Relaxed structures: Zr2N

In Zr2N, one N atom in 8 was replaced by C, O or P. All runs used one cell of 24 atoms, in which the atoms and the lattice relaxed.

P substituting for N in Zr2N (P42/mnm), 1 in 8, relaxed in PBEsol (Quantum ESPRESSO):
{"group": "Immm", "cell": {"a": 7.671, "b": 7.699, "c": 13.324}, "sites": [["N", "2c", 0, 0, 0.5], ["N", "4i", 0, 0, 0.2534], ["N", "4j", 0, 0.5, 0.129], ["N", "4j", 0, 0.5, 0.3763], ["P", "2a", 0, 0, 0], ["Zr", "4g", 0, 0.3142, 0], ["Zr", "4h", 0, 0.2966, 0.5], ["Zr", "8l", 0, 0.2967, 0.2495], ["Zr", "8m", 0.2024, 0, 0.3769], ["Zr", "8m", 0.2129, 0, 0.138]]}
